Orthorhombic Cr2OSBr2 from first principles

The starting structure is that of CrSBr (Pmmn), with 1/2 of the S replaced by O in one ordered arrangement.

Structure relaxed by r2SCAN+rVV10 in our DFT code. Also run on that structure: G0W0@r2SCAN (VASP). Relaxed separately: rVV10 (our DFT code).

Computing times, on virtual CPUs of a shared Intel Xeon server
Method | k-points | One run
r2SCAN+rVV10 (our DFT code) | 8×6×2 | 99 s on 8 CPUs
r2SCAN+rVV10 (VASP) | 8×6×2 | not given
rVV10 (our DFT code) | 8×6×2 | 76 s on 6 CPUs
TM (VASP) | 8×6×2 | not given
HSE06 (VASP) | 4×3×1 | not given
PBE0 (our DFT code) | 4×3×1 | 5.7 min on 2 CPUs
G0W0@r2SCAN (VASP) | 4×3×1 | not given
PBEsol+DMFT (w2dynamics) | 10×8×2 | not given
One run is the wall time to compute the 12-atom cell from scratch, at fixed geometry with those k-points, plus any analysis of its bands, orbitals and charges, which differs between methods. DMFT's k-points and times are for primitive cells, which can have fewer atoms, and one run covers its bands and all the iterations of its loop.

A machine-learned potential finds that this structure, once disturbed, distorts and gains at least 57 meV per atom. The G0W0@r2SCAN k-mesh misses a band edge, which was reached by a step of 0.20 eV along the r2SCAN+rVV10 bands. The formation energy's elemental references include the Br2 molecule and the S8 molecule. Bulk Cr2OSBr2 was computed with parallel spins. At its relaxed geometry under rVV10, the lower of two antiparallel starts ends about 25 meV per magnetic atom higher, and no other order was tried.

The crystal is orthorhombic, Pmmn (No. 59, origin choice 1), with a = 3.378 Å, b = 4.447 Å, c = 16.130 Å. Its sites are O 2a (0, 0, 0.2715); S 2a (0, 0, 0.7919); Cr 2b (1/2, 0, 0.1946), 2b (0, 1/2, 0.3051); Br 2a (0, 0, 0.0805), 2a (0, 0, 0.5821).

Method | Band gap (eV) | Formation energy (eV/atom) | Spin moment per atom (μB) | Volume per atom (Å³)
r2SCAN+rVV10 | 0.95 | −1.353 | 1.00 | 20.19
G0W0@r2SCAN | 2.11 | n/a | n/a | n/a
rVV10 | 0.34 | −1.097 | 1.00 | 20.55

In r2SCAN+rVV10 the valence edge is mainly Br p and Cr d; the conduction edge is mainly Cr d. In VASP, r2SCAN+rVV10 gives a band gap of 0.86 eV. PBE0 typically makes a semiconductor's gap 0.5 eV too wide. The hybrid PBE0 in our DFT code disagrees on the band gap, giving 2.98 eV. Dynamical mean-field theory (PBEsol+DMFT in w2dynamics; U = 5.7 eV and J = 0.7 eV on Cr d; a static U of 3 eV on Br p and 8 eV on O p and 3 eV on S p) describes the paramagnet at 600 K. Such results depend on U and J, and a gap is typically 0.6 eV off. The paramagnet is an insulator, whose states are 65% Cr d just below the gap and 74% just above. It has a gap of about 1.1 eV and unscreened d moments of up to 3.1 μB.